Crystal record: KLaZrBiO6 (F-43m)

This crystal was built from KLaHfFeO6 (F-43m) by replacing Fe by Bi, then replacing Hf by Zr.

How was it computed?
PBEsol: plane-wave DFT (VASP), gave the structure
MACE-MPA-0: machine-learned potential, relaxed for itself

Computing times, on virtual CPUs of a shared server
Method | k-points | One run
PBEsol (VASP) | 7×7×7 | 3.2 min on 1 CPU
MACE-MPA-0 | n/a | under 1 s on 1 CPU
One run is the wall time to compute the 10-atom cell from scratch, at fixed geometry with those k-points, plus any analysis of its bands, orbitals and charges, which differs between methods.

A machine-learned potential finds that this structure, once disturbed, distorts and gains at least 193 meV per atom. The density of states is a broadened average over interpolated bands, and can be 20% or more from the value at the Fermi level itself.

Where are the atoms?
The crystal is cubic (F-43m). Its primitive cell in POSCAR format:
KLaZrBiO6
1.0
0 4.2159 4.2159
4.2159 0 4.2159
4.2159 4.2159 0
O K Bi La Zr
6 1 1 1 1
Direct
0.7428 0.2572 0.2572
0.2572 0.7428 0.7428
0.2572 0.7428 0.2572
0.7428 0.2572 0.7428
0.2572 0.2572 0.7428
0.7428 0.7428 0.2572
0.25 0.25 0.25
0 0 0
0.75 0.75 0.75
0.5 0.5 0.5

What does the calculation predict?
Formation energy (eV/atom): PBEsol gives −2.348, MACE-MPA-0 gives −2.399
Volume per atom (Å³): PBEsol gives 14.99, MACE-MPA-0 gives 15.47
Density of states at E_F (states/eV per atom): PBEsol gives 0.22

It has no band gap in PBEsol, and the states at the Fermi level are mainly O p and Bi s.

What is known of its stability?
At 0 K, MACE-MPA-0 finds it unstable, with imaginary vibration at the zone centre (down to 259i cm⁻¹).